Relaxed structures: InCuGa2O4

Shear strain was applied to InCuGa2O4 between [0001] and [11-20]. The strain is the decrease of the right angle between them, in hundredths of a radian. Only the atoms relaxed in the strained cells.

InCuGa2O4 (P-6m2), relaxed in PBE+U (SIESTA):
{"group": "P-6m2", "cell": {"a": 3.037, "c": 12.478}, "sites": [["Cu", "1a", 0, 0, 0], ["Ga", "2i", "2/3", "1/3", 0.2329], ["In", "1d", "1/3", "2/3", 0.5], ["O", "2g", 0, 0, 0.1511], ["O", "2h", "1/3", "2/3", 0.3157]]}

InCuGa2O4 (P-6m2), +1.12% shear strain between [0001] and [11-20], relaxed in PBEsol (VASP):
{"group": "C2", "cell": {"a": 2.986, "b": 5.171, "c": 12.251, "beta": 90.64}, "sites": [["Cu", "2a", 0, 0.3333, 0], ["Ga", "4c", 0.002, 0, 0.7672], ["In", "2b", 0, 0.6666, 0.5], ["O", "4c", 0.0008, 0.6667, 0.3158], ["O", "4c", 0.0051, 0.3333, 0.8495]]}

InCuGa2O4 (P-6m2), +1.12% shear strain between [0001] and [11-20], relaxed in r2SCAN (VASP):
{"group": "C2", "cell": {"a": 2.985, "b": 5.17, "c": 12.286, "beta": 90.64}, "sites": [["Cu", "2a", 0, 0.3333, 0], ["Ga", "4c", 0.0019, 0, 0.7671], ["In", "2b", 0, 0.6666, 0.5], ["O", "4c", 0.0009, 0.6667, 0.3157], ["O", "4c", 0.005, 0.3333, 0.849]]}

InCuGa2O4 (P-6m2), +1.12% shear strain between [0001] and [11-20], relaxed in PBE+U (SIESTA):
{"group": "C2", "cell": {"a": 3.037, "b": 5.26, "c": 12.481, "beta": 90.64}, "sites": [["Cu", "2a", 0, 0.3336, 0], ["Ga", "4c", 0.0038, 0.9999, 0.7672], ["In", "2b", 0, 0.6669, 0.5], ["O", "4c", 0.0007, 0.6666, 0.6843], ["O", "4c", 0.007, 0.3333, 0.8489]]}

InCuGa2O4 (P-6m2), +2.25% shear strain between [0001] and [11-20], relaxed in PBEsol (VASP):
{"group": "C2", "cell": {"a": 2.986, "b": 5.171, "c": 12.251, "beta": 91.29}, "sites": [["Cu", "2a", 0, 0.3333, 0], ["Ga", "4c", 0.0051, 0, 0.7672], ["In", "2b", 0, 0.6665, 0.5], ["O", "4c", 0.0007, 0.6667, 0.3158], ["O", "4c", 0.0113, 0.3333, 0.8496]]}

InCuGa2O4 (P-6m2), +2.25% shear strain between [0001] and [11-20], relaxed in r2SCAN (VASP):
{"group": "C2", "cell": {"a": 2.985, "b": 5.17, "c": 12.287, "beta": 91.29}, "sites": [["Cu", "2a", 0, 0.3334, 0], ["Ga", "4c", 0.0029, 0, 0.7671], ["In", "2b", 0, 0.6664, 0.5], ["O", "4c", 0.0026, 0.6667, 0.3158], ["O", "4c", 0.0094, 0.3334, 0.8491]]}

InCuGa2O4 (P-6m2), +2.25% shear strain between [0001] and [11-20], relaxed in PBE+U (SIESTA):
{"group": "C2", "cell": {"a": 3.037, "b": 5.26, "c": 12.482, "beta": 91.29}, "sites": [["Cu", "2a", 0, 0.3334, 0], ["Ga", "4c", 0.0084, 0.9999, 0.7673], ["In", "2b", 0, 0.6669, 0.5], ["O", "4c", 0.0021, 0.6666, 0.6844], ["O", "4c", 0.015, 0.3333, 0.849]]}

InCuGa2O4 (P-6m2), +3.38% shear strain between [0001] and [11-20], relaxed in PBEsol (VASP):
{"group": "C2", "cell": {"a": 2.986, "b": 5.171, "c": 12.252, "beta": 91.94}, "sites": [["Cu", "2a", 0, 0.3333, 0], ["Ga", "4c", 0.0078, 0.0001, 0.7672], ["In", "2b", 0, 0.6664, 0.5], ["O", "4c", 0.0011, 0.6667, 0.3158], ["O", "4c", 0.017, 0.3334, 0.8497]]}

InCuGa2O4 (P-6m2), +3.38% shear strain between [0001] and [11-20], relaxed in r2SCAN (VASP):
{"group": "C2", "cell": {"a": 2.985, "b": 5.17, "c": 12.288, "beta": 91.94}, "sites": [["Cu", "2a", 0, 0.3332, 0], ["Ga", "4c", 0.0055, 0.9999, 0.7672], ["In", "2b", 0, 0.6674, 0.5], ["O", "4c", 0.0031, 0.6666, 0.3157], ["O", "4c", 0.015, 0.3332, 0.8492]]}

InCuGa2O4 (P-6m2), +3.38% shear strain between [0001] and [11-20], relaxed in PBE+U (SIESTA):
{"group": "C2", "cell": {"a": 3.037, "b": 5.26, "c": 12.483, "beta": 91.94}, "sites": [["Cu", "2a", 0, 0.3334, 0], ["Ga", "4c", 0.0129, 0, 0.7673], ["In", "2b", 0, 0.6668, 0.5], ["O", "4c", 0.0035, 0.6667, 0.6844], ["O", "4c", 0.0227, 0.3333, 0.8491]]}
